Zr2Ti2NbN5 (C2/m)

The starting structure is that of ZrN (Fm-3m), with 2/5 of the Zr replaced by Ti and 1/5 of the Zr replaced by Nb in one ordered arrangement.

How was it computed?
Structure relaxed by PBE in the program Quantum ESPRESSO. Relaxed separately: the machine-learned potential PET-MAD-S 1.6.

Computing times, on virtual CPUs of a shared server
Method | k-points | One run
PBE (Quantum ESPRESSO) | 10×10×10 | 2.9 min on 16 CPUs
PET-MAD-S 1.6 | n/a | under 1 s on 1 CPU
One run is the wall time to compute the 10-atom cell from scratch, at fixed geometry with those k-points, plus any analysis of its bands, orbitals and charges, which differs between methods.

The density of states is a broadened average over interpolated bands, and can be 20% or more from the value at the Fermi level itself.

Where are the atoms?
The crystal is monoclinic (C2/m). Its primitive cell in extended XYZ format, in Å:
10
Lattice="0 -3.1294 0 -5.2116 1.5647 -0.0162 -1.4422 1.5647 -6.688" pbc="T T T"
N 0 0 0
N -2.278 -1.565 -1.368
N -4.83 0 -2.713
N -1.824 0 -3.991
N -4.376 1.565 -5.336
Ti -1.014 0 -2.1
Ti -5.64 0 -4.604
Zr -2.848 0 -5.96
Zr -3.806 0 -0.744
Nb -3.327 1.565 -3.352

What does the calculation predict?
Property | PBE | PET-MAD-S 1.6
Formation energy (eV/atom) | −1.578 | −1.791
Volume per atom (Å³) | 10.90 | 10.87
Bulk modulus (GPa) | n/a | 232
Density of states at E_F (states/eV per atom) | 0.40 | n/a

It has no band gap in PBE, and the states at the Fermi level are mainly Ti d and Nb d.

What is known of its stability?
At 0 K, PET-MAD-S 1.6 finds it unstable, with imaginary vibration in a supercell of 80 atoms (down to 111i cm⁻¹).